Relaxed structures: TiCu4

Films of TiCu4 with (100) faces were cut to different thicknesses. Each has the bulk's composition, and bare surfaces. Indices refer to the conventional cell of the ordered crystal (I4/m). On the cubic axes of the simpler crystal in which Ti and Cu aren't told apart, (100) is of the type {310}. The in-plane lattice was held at the bulk's, and all atoms relaxed.

The (100) surface of TiCu4 (I4/m), 5.8 Å film, relaxed in r2SCAN:
10
Lattice="5.8014 0 0 0 3.6593 0 0 0 18.1825" pbc="T T F"
Cu 0.438 1.83 6.672
Cu 4.774 0 7.187
Ti 2.946 1.83 7.475
Cu 1.212 0 8.204
Cu 5.22 1.83 8.893
Cu 3.48 0 9.289
Cu 1.688 1.83 9.978
Ti 5.755 0 10.707
Cu 3.926 1.83 10.996
Cu 2.461 0 11.51

The (100) surface of TiCu4 (I4/m), 5.8 Å film, relaxed in PBEsol:
10
Lattice="5.7729 0 0 0 3.644 0 0 0 18.1825" pbc="T T F"
Cu 0.442 1.822 6.683
Cu 4.747 0 7.189
Ti 2.926 1.822 7.49
Cu 1.204 0 8.214
Cu 5.192 1.822 8.896
Cu 3.466 0 9.287
Cu 1.681 1.822 9.968
Ti 5.732 0 10.692
Cu 3.911 1.822 10.993
Cu 2.443 0 11.5

The (100) surface of TiCu4 (I4/m), 8.7 Å film, relaxed in r2SCAN:
15
Lattice="5.8014 0 0 0 3.6593 0 0 0 21.0718" pbc="T T F"
Cu 0.396 1.83 6.654
Cu 4.734 0 7.198
Ti 2.919 1.83 7.511
Cu 1.207 0 8.148
Cu 5.155 1.83 8.867
Cu 3.43 0 9.362
Cu 1.763 1.83 9.906
Ti 5.8 0 10.536
Cu 4.036 1.83 11.165
Cu 2.369 0 11.71
Cu 0.645 1.83 12.205
Cu 4.593 0 12.924
Ti 2.881 1.83 13.561
Cu 1.065 0 13.874
Cu 5.404 1.83 14.418

The (100) surface of TiCu4 (I4/m), 8.7 Å film, relaxed in PBEsol:
15
Lattice="5.7729 0 0 0 3.644 0 0 0 21.0718" pbc="T T F"
Cu 0.405 1.822 6.673
Cu 4.71 0 7.21
Ti 2.906 1.822 7.529
Cu 1.203 0 8.165
Cu 5.131 1.822 8.876
Cu 3.417 0 9.366
Cu 1.754 1.822 9.909
Ti 5.772 0 10.536
Cu 4.017 1.822 11.162
Cu 2.354 0 11.705
Cu 0.64 1.822 12.195
Cu 4.569 0 12.906
Ti 2.865 1.822 13.543
Cu 1.061 0 13.862
Cu 5.366 1.822 14.399

The (100) surface of TiCu4 (I4/m), 11.6 Å film, relaxed in r2SCAN:
20
Lattice="5.8014 0 0 0 3.6593 0 0 0 23.961" pbc="T T F"
Cu 0.406 1.83 6.64
Cu 4.743 0 7.186
Ti 2.921 1.83 7.51
Cu 1.21 0 8.143
Cu 5.168 1.83 8.845
Cu 3.432 0 9.346
Cu 1.75 1.83 9.917
Ti 5.799 0 10.535
Cu 4.037 1.83 11.107
Cu 2.323 0 11.678
Cu 0.575 1.83 12.283
Cu 4.663 0 12.854
Ti 2.901 1.83 13.426
Cu 1.148 0 14.044
Cu 5.268 1.83 14.615
Cu 3.532 0 15.116
Cu 1.688 1.83 15.818
Ti 5.779 0 16.451
Cu 3.957 1.83 16.775
Cu 2.492 0 17.321

The (100) surface of TiCu4 (I4/m), 11.6 Å film, relaxed in PBEsol:
20
Lattice="5.7729 0 0 0 3.644 0 0 0 23.961" pbc="T T F"
Cu 0.415 1.822 6.665
Cu 4.718 0 7.205
Ti 2.908 1.822 7.534
Cu 1.205 0 8.168
Cu 5.143 1.822 8.861
Cu 3.418 0 9.357
Cu 1.741 1.822 9.926
Ti 5.771 0 10.542
Cu 4.019 1.822 11.114
Cu 2.31 0 11.681
Cu 0.574 1.822 12.28
Cu 4.638 0 12.847
Ti 2.886 1.822 13.419
Cu 1.143 0 14.035
Cu 5.239 1.822 14.604
Cu 3.514 0 15.1
Cu 1.679 1.822 15.794
Ti 5.749 0 16.427
Cu 3.939 1.822 16.756
Cu 2.469 0 17.296
